Hexagonal HfMoCN from first principles

The starting structure is that of TaN (P-62m), with half of the N replaced by C and Ta replaced by equal parts of Hf and Mo in one ordered arrangement.

Method
r2SCAN: meta-GGA DFT (VASP), gave the structure
MACE-MPA-0: machine-learned potential, relaxed for itself

Computing times, on virtual CPUs of a shared server
Method | k-points | One run
r2SCAN (VASP) | 7×7×5 | not given
r2SCAN (GPAW) | 7×7×5 | 19 min on 8 CPUs
LAK (VASP) | 7×7×5 | not given
MACE-MPA-0 | n/a | under 1 s on 1 CPU
One run is the wall time to compute the 12-atom cell from scratch, at fixed geometry with those k-points, plus any analysis of its bands, orbitals and charges, which differs between methods.

The density of states is a broadened average over interpolated bands, and can be 20% or more from the value at the Fermi level itself. The formation energy's elemental references include diamond-cubic C. The k-mesh alone can make changes of about 3% in the density of states, so its trend here is hardly resolved.

Structure
The crystal is hexagonal (P-6). Its primitive cell in extended XYZ format, in Å:
12
Lattice="2.6481 4.5867 0 2.6481 -4.5867 0 0 0 -5.8682" pbc="T T T"
C 2.014 0.078 -2.934
C 1.709 2.803 -2.934
C 4.222 1.705 -2.934
N 2.111 0.045 0
N 1.632 2.736 0
N 4.201 1.806 0
Mo 2.648 1.529 -4.339
Mo 0 0 -2.934
Mo 2.648 1.529 -1.529
Hf 0 0 0
Hf 2.648 -1.529 -4.415
Hf 2.648 -1.529 -1.454

Properties
Property | r2SCAN | MACE-MPA-0
Formation energy (eV/atom) | −0.777 | −0.557
Volume per atom (Å³) | 11.88 | 11.89
Bulk modulus (GPa) | n/a | 241
Density of states within 0.4 eV of E_F (states/eV per atom) | 0.29 | n/a

It has no band gap in r2SCAN, and the states at the Fermi level are mainly Mo d and Hf d.

Stability
At 0 K, MACE-MPA-0 finds a vibration that is very soft or unstable.